Crystal record: CoNi2Pd (P3m1)

This crystal was derived from CoNi2Cu (P3m1; itself made from Cu by substitution) by replacing Cu by Pd.

Method
PBEsol: plane-wave DFT (VASP), gave the structure
MACE-MPA-0: machine-learned potential, relaxed for itself
r2SCAN: meta-GGA DFT (VASP), at the PBEsol geometry

Computing times, on virtual CPUs of a shared server
Method | k-points | One run
PBEsol (VASP) | 18×18×5 | 2.8 min on 1 CPU
r2SCAN (VASP) | 18×18×5 | 9.1 min on 2 CPUs
MACE-MPA-0 | n/a | under 1 s on 1 CPU
One run is the wall time to compute the 4-atom cell from scratch, at fixed geometry with those k-points, plus any analysis of its bands, orbitals and charges, which differs between methods.

The plasma energy is the unscreened one, from the bands' slopes on the Fermi surface, which was sampled on a fine grid of its own, and not on the k-mesh. It is not the plasmon's energy, which is shifted by transitions between bands. Among metals that have been measured, Drude fits to optical data mostly come within 10% of such values for simple and noble metals. They are up to about 40% lower for transition metals and their compounds, and lower still for strongly correlated ones. The mean over directions is a root mean square. Bulk CoNi2Pd was computed with parallel spins. At its relaxed geometry under PBEsol, the lower of two antiparallel starts ends about 20 meV per magnetic atom higher, and no other order was tried.

Structure
The crystal is trigonal (P3m1). Its primitive cell in fractional coordinates:
a, b, c = 2.569, 2.569, 8.157 Å; α, β, γ = 90°, 90°, 120°
Co 0.3333 0.6667 0.6106
Ni 0.3333 0.6667 0.1389
Ni 0.6667 0.3333 0.3775
Pd 0.6667 0.3333 0.873

Stability
At 0 K, MACE-MPA-0 finds no imaginary vibration in a supercell of 64 atoms. In PBEsol it is unstable against its elements.

Properties
Property | Method and value
Formation energy (eV/atom) | PBEsol gives 0.093, MACE-MPA-0 gives 0.092
Spin moment per atom (μB) | PBEsol gives 0.85, r2SCAN gives 0.95
Volume per atom (Å³) | PBEsol gives 11.65, MACE-MPA-0 gives 12.25
Drude plasma energy (mean over directions), in eV | PBEsol gives 5.93

It has no band gap in PBEsol, and the states at the Fermi level are mainly Ni d and Co d.